Computed properties of GdCoAl5 (P4/mmm)

This crystal was derived from GdCoIn5 (P4/mmm) by replacing In by Al.

How was it computed?
Structure relaxed by PBEsol in our DFT code. Also run on that structure: the hybrid HSE06 (our DFT code). Relaxed separately: the machine-learned potential PET-OMat-S.

Computing times, on virtual CPUs of a shared Intel Xeon server
Method | k-points | One run
PBEsol (our DFT code) | 9×9×5 | 65 s on 1 CPU
r2SCAN (VASP) | 9×9×5 | not given
HSE06 (our DFT code) | 7×7×4 | 82 s on 4 CPUs
PET-OMat-S | n/a | under 1 s on 1 CPU
PBEsol+DMFT (w2dynamics) | 8×8×6 | not given
One run is the wall time to compute the 7-atom cell from scratch, at fixed geometry with those k-points, plus any analysis of its bands, orbitals and charges, which differs between methods. DMFT's k-points and times are for primitive cells, which can have fewer atoms, and one run covers its bands and all the iterations of its loop.

PBEsol: Without U the 4f levels lie too near the Fermi level. HSE06: An open 4f shell can settle in one of several states, which need not be the lowest. HSE06 tends to make a metal's bands too wide and its moments too large, so a GGA is often nearer to measurement. The density of states is a broadened average over interpolated bands, and can be 20% or more from the value at the Fermi level itself. Bulk GdCoAl5 was computed with parallel spins. At its relaxed geometry under PBEsol, the lower of two antiparallel starts ends within 15 meV per magnetic atom, so the true order is left open.

Where are the atoms?
{"space_group": "P4/mmm (No. 123)", "abc_angstrom": [4.166, 4.166, 6.828], "angles": [90, 90, 90], "sites": [["Co", "1b", 0, 0, 0.5], ["Al", "1c", 0.5, 0.5, 0], ["Al", "4i", 0, 0.5, 0.3114], ["Gd", "1a", 0, 0, 0]]}

What is known of its stability?
At 0 K, PBEsol finds no imaginary vibration at the zone centre.

What does the calculation predict?
Formation energy (eV/atom): PBEsol gives −0.481, PET-OMat-S gives −0.464
Spin moment per atom (μB): PBEsol gives 1.00, HSE06 gives 1.01
Volume per atom (Å³): PBEsol gives 16.93, PET-OMat-S gives 17.45
Bulk modulus (GPa): PBEsol gives 98, PET-OMat-S gives 92
Density of states at E_F (states/eV per atom): PBEsol gives 0.31, HSE06 gives 0.22
Shear modulus (GPa): PBEsol gives 74, PET-OMat-S gives 75

It has no band gap in PBEsol. It has none in HSE06 either. Dynamical mean-field theory (PBEsol+DMFT in w2dynamics; U = 7.3 eV and J = 0.88 eV on Co d; no 4f states) describes the paramagnet at 600 K. Such results depend on U and J. The paramagnet is a Fermi liquid. It has a mass enhancement of 1.1 and no large unscreened d moment.